Ag2InGaSe4 (Ama2)

Ag2InGaSe4 was derived from Ag2InGaTe4 (I-4; itself made from AgInTe2 by substitution) by rearranging the Ga and Ag atoms into a pattern of space group Ama2, then replacing Te by Se.

How was it computed?
The geometry is from PBE (VASP, 450 eV cutoff) under symmetry constraints. Values from the machine-learned potential MACE-MPA-0 follow a separate relaxation.

Computing times, on virtual CPUs of a shared server
Method | k-points | One run
PBE (VASP) | 5×5×4 | 3.7 min on 8 CPUs
MACE-MPA-0 | n/a | under 1 s on 1 CPU
One run is the wall time to compute the 16-atom cell from scratch, at fixed geometry with those k-points, plus any analysis of its bands, orbitals and charges, which differs between methods.

Where are the atoms?
The crystal is orthorhombic (Ama2). Its primitive cell in extended XYZ format, in Å:
16
Lattice="-4.2971 0 6.0279 -4.2971 0 -6.0279 0 -8.547 0" pbc="T T T"
Ga -2.149 -6.41 2.93
Ga -2.149 -2.137 2.93
Ag -2.149 -2.137 -2.997
Ag -4.284 0 -5.998
Ag -4.31 -4.274 0.03
Ag -2.149 -6.41 -2.997
In -4.03 0 -0.012
In -0.267 -4.274 -0.012
Se -6.366 0 -1.582
Se -2.261 -4.274 -1.57
Se -4.215 -2.115 1.6
Se -4.379 -6.388 -4.428
Se -4.215 -6.432 1.6
Se -4.379 -2.159 -4.428
Se -2.036 0 -1.57
Se -6.525 -4.274 -1.582

In has 4 Se at 2.53 to 2.81 Å; Ga has 4 Se at 2.46 to 2.62 Å; Ag has 4 Se at 2.57 to 2.74 Å.

What does the calculation predict?
Property | PBE | MACE-MPA-0
Formation energy (eV/atom) | −0.375 | −0.393
Volume per atom (Å³) | 27.67 | 27.73
Highest TO phonon at Γ (cm⁻¹) | n/a | 225

It has no band gap in PBE.

What is known of its stability?
At 0 K, local-orbital PW91 in the program SIESTA finds a vibration that is very soft or unstable.